Relaxed structures: SrCaSe4

In SrCaSe4, a fraction x of the Se atoms was replaced by S. Every composition used one cell of 12 atoms with 8 of these sites, and the atoms and the lattice relaxed.

SrCaSe4 (P4/nbm), relaxed in r2SCAN (VASP):
{"group": "P4/nbm", "origin": 2, "cell": {"a": 6.358, "c": 7.784}, "sites": [["Ca", "2b", 0.25, 0.25, 0.5], ["Se", "8m", 0.1164, 0.6164, 0.262], ["Sr", "2a", 0.25, 0.25, 0]]}

SrCaSe4 (P4/nbm), relaxed in mBEEF (VASP):
{"group": "P4/nbm", "origin": 2, "cell": {"a": 6.394, "c": 7.888}, "sites": [["Ca", "2b", 0.25, 0.25, 0.5], ["Se", "8m", 0.118, 0.618, 0.2612], ["Sr", "2a", 0.25, 0.25, 0]]}

SrCaSe4 (P4/nbm), relaxed in vdW-DF-cx (SIESTA):
{"group": "P4/nbm", "origin": 2, "cell": {"a": 6.331, "c": 7.741}, "sites": [["Ca", "2b", 0.25, 0.25, 0.5], ["Se", "8m", 0.1116, 0.6116, 0.263], ["Sr", "2a", 0.25, 0.25, 0]]}

SrCaSe3S (Aem2), relaxed in PBEsol (VASP):
{"group": "Aem2", "cell": {"a": 7.64, "b": 8.732, "c": 8.741}, "sites": [["Ca", "4b", 0.5, 0, 0.0037], ["S", "4c", 0.263, 0.25, 0.1142], ["Se", "4c", 0.262, 0.25, 0.375], ["Se", "8d", 0.263, 0.1126, 0.7515], ["Sr", "4a", 0, 0, 0.0041]]}

SrCaSe3S (Aem2), relaxed in mBEEF (VASP):
{"group": "Aem2", "cell": {"a": 7.818, "b": 8.938, "c": 8.929}, "sites": [["Ca", "4b", 0.5, 0, 0.0008], ["S", "4c", 0.2609, 0.25, 0.1208], ["Se", "4c", 0.2606, 0.25, 0.3731], ["Se", "8d", 0.2618, 0.1171, 0.7504], ["Sr", "4a", 0, 0, 0.0045]]}

SrCaSe3S (Aem2), relaxed in HSE06 (VASP):
{"group": "Aem2", "cell": {"a": 7.716, "b": 8.858, "c": 8.858}, "sites": [["Ca", "4b", 0.5, 0, 0.0034], ["S", "4c", 0.262, 0.25, 0.1185], ["Se", "4c", 0.2612, 0.25, 0.3726], ["Se", "8d", 0.2624, 0.1162, 0.751], ["Sr", "4a", 0, 0, 0.0036]]}

SrCaSe2S2 (Pnc2), relaxed in PBEsol (VASP):
{"group": "Pnc2", "cell": {"a": 7.553, "b": 6.124, "c": 6.066}, "sites": [["Ca", "2b", 0.5, 0, 0.0085], ["S", "4c", 0.2635, 0.1379, 0.3638], ["Se", "4c", 0.2623, 0.6245, 0.1273], ["Sr", "2a", 0, 0, 0.0094]]}

SrCaSe2S2 (Pnc2), relaxed in mBEEF (VASP):
{"group": "Pnc2", "cell": {"a": 7.719, "b": 6.264, "c": 6.207}, "sites": [["Ca", "2b", 0.5, 0, 0.0125], ["S", "4c", 0.2616, 0.1304, 0.3676], ["Se", "4c", 0.261, 0.6227, 0.1231], ["Sr", "2a", 0, 0, 0.0063]]}

SrCaSe2S2 (Pnc2), relaxed in HSE06 (VASP):
{"group": "Pnc2", "cell": {"a": 7.634, "b": 6.209, "c": 6.149}, "sites": [["Ca", "2b", 0.5, 0, 0.0082], ["S", "4c", 0.2626, 0.1329, 0.3672], ["Se", "4c", 0.2616, 0.6225, 0.1244], ["Sr", "2a", 0, 0, 0.0086]]}

SrCaSe2S2 (Pnc2), relaxed in vdW-DF-cx (SIESTA):
{"group": "Pnc2", "cell": {"a": 7.584, "b": 6.178, "c": 6.133}, "sites": [["Ca", "2b", 0.5, 0, 0.009], ["S", "4c", 0.264, 0.1408, 0.3616], ["Se", "4c", 0.2624, 0.6263, 0.1292], ["Sr", "2a", 0, 0, 0.0096]]}

SrCaSeS3 (Aem2), relaxed in PBEsol (VASP):
{"group": "Aem2", "cell": {"a": 7.471, "b": 8.512, "c": 8.498}, "sites": [["Ca", "4b", 0.5, 0, 0.0047], ["S", "4c", 0.2639, 0.25, 0.1118], ["S", "8d", 0.2627, 0.1255, 0.7508], ["Se", "4c", 0.2627, 0.25, 0.3767], ["Sr", "4a", 0, 0, 0.0051]]}

SrCaSeS3 (Aem2), relaxed in mBEEF (VASP):
{"group": "Aem2", "cell": {"a": 7.647, "b": 8.7, "c": 8.702}, "sites": [["Ca", "4b", 0.5, 0, 0.0018], ["S", "4c", 0.2622, 0.25, 0.1181], ["S", "8d", 0.2613, 0.1296, 0.7497], ["Se", "4c", 0.261, 0.25, 0.3745], ["Sr", "4a", 0, 0, 0.0062]]}

SrCaSeS3 (Aem2), relaxed in HSE06 (VASP):
{"group": "Aem2", "cell": {"a": 7.553, "b": 8.619, "c": 8.617}, "sites": [["Ca", "4b", 0.5, 0, 0.0048], ["S", "4c", 0.2631, 0.25, 0.1158], ["S", "8d", 0.2616, 0.1284, 0.7502], ["Se", "4c", 0.2621, 0.25, 0.3743], ["Sr", "4a", 0, 0, 0.0048]]}

SrCaS4 (P4/nbm), relaxed in r2SCAN (VASP):
{"group": "P4/nbm", "origin": 2, "cell": {"a": 6.017, "c": 7.455}, "sites": [["Ca", "2b", 0.25, 0.25, 0.5], ["S", "8m", 0.1266, 0.6266, 0.2625], ["Sr", "2a", 0.25, 0.25, 0]]}

SrCaS4 (P4/nbm), relaxed in mBEEF (VASP):
{"group": "P4/nbm", "origin": 2, "cell": {"a": 6.064, "c": 7.56}, "sites": [["Ca", "2b", 0.25, 0.25, 0.5], ["S", "8m", 0.1285, 0.6285, 0.2616], ["Sr", "2a", 0.25, 0.25, 0]]}

SrCaS4 (P4/nbm), relaxed in vdW-DF-cx (SIESTA):
{"group": "P4/nbm", "origin": 2, "cell": {"a": 5.968, "c": 7.415}, "sites": [["Ca", "2b", 0.25, 0.25, 0.5], ["S", "8m", 0.1225, 0.6225, 0.2636], ["Sr", "2a", 0.25, 0.25, 0]]}
